Computed properties of ScNbCo2 (P4/mmm)

The starting structure is a calculated one from the Alexandria database (agm001145015).

Structure relaxed by PBEsol in the program VASP. Also run on that structure: r2SCAN (VASP) and MGGAC (VASP). Relaxed separately: the machine-learned potential PET-OMat-S.

Computing times, on virtual CPUs of a shared Intel Xeon server
Method | k-points | One run
PBEsol (VASP) | 12×12×6 | not given
r2SCAN (VASP) | 12×12×6 | not given
MGGAC (VASP) | 12×12×6 | not given
PET-OMat-S | n/a | under 1 s on 1 CPU
PBEsol+DMFT (w2dynamics) | 12×12×6 | 11 min on 8 CPUs
One run is the wall time to compute the 4-atom cell from scratch, at fixed geometry with those k-points, plus any analysis of its bands, orbitals and charges, which differs between methods. DMFT's k-points and times are for primitive cells, which can have fewer atoms, and one run covers its bands and all the iterations of its loop.

PBEsol: This metal's phonons change too much with the k-mesh or smearing to give. The Fermi velocity is from interpolated bands, which at times puts it 10 to 20% too low. MGGAC is a meta-GGA whose exchange comes from a model hole and depends on the kinetic energy density alone. The density of states is a broadened average over interpolated bands, and can be 20% or more from the value at the Fermi level itself. Bulk ScNbCo2 was computed with parallel spins. At its relaxed geometry under PBEsol, the lower of two antiparallel starts ends within 15 meV per magnetic atom, so the true order is left open.

Tetragonal, P4/mmm (No. 123), with a = 3.031 Å, c = 6.274 Å
Sc 1a (0, 0, 0)
Co 2h (1/2, 1/2, 0.270)
Nb 1b (0, 0, 1/2)

Property | PBEsol | PET-OMat-S | r2SCAN | MGGAC
Formation energy (eV/atom) | −0.216 | −0.208 | n/a | n/a
Spin moment per atom (μB) | 0.38 | n/a | 0.53 | 0.54
Volume per atom (Å³) | 14.41 | 15.21 | n/a | n/a
Bulk modulus (GPa) | 133 | 120 | n/a | n/a
Density of states at E_F (states/eV per atom) | 1.10 | n/a | 0.55 | 0.55
Shear modulus (GPa) | 39 | 61 | n/a | n/a
Debye temperature from elasticity (K) | 319 | 395 | n/a | n/a
Mean Fermi velocity (10⁵ m/s) | 2.4 | n/a | 3.2 | 3.2

It has no band gap in PBEsol, and the states at the Fermi level are mainly Co d and Nb d. Local-orbital LDA in the program SIESTA disagrees on the spin moment per atom, giving 0.00 μB. r2SCAN-L in the program VASP has no result, as it failed a test of convergence. Dynamical mean-field theory (PBEsol+DMFT in w2dynamics; U = 7.3 eV and J = 0.88 eV on Co d; U = 3 eV and J = 0.48 eV on Nb d) describes the paramagnet at 600 K. Such results depend on U and J. The paramagnet is a Fermi liquid. It has a mass enhancement of 1.7 and no large unscreened d moment.

At 0 K, PBEsol finds no imaginary vibration at the zone centre.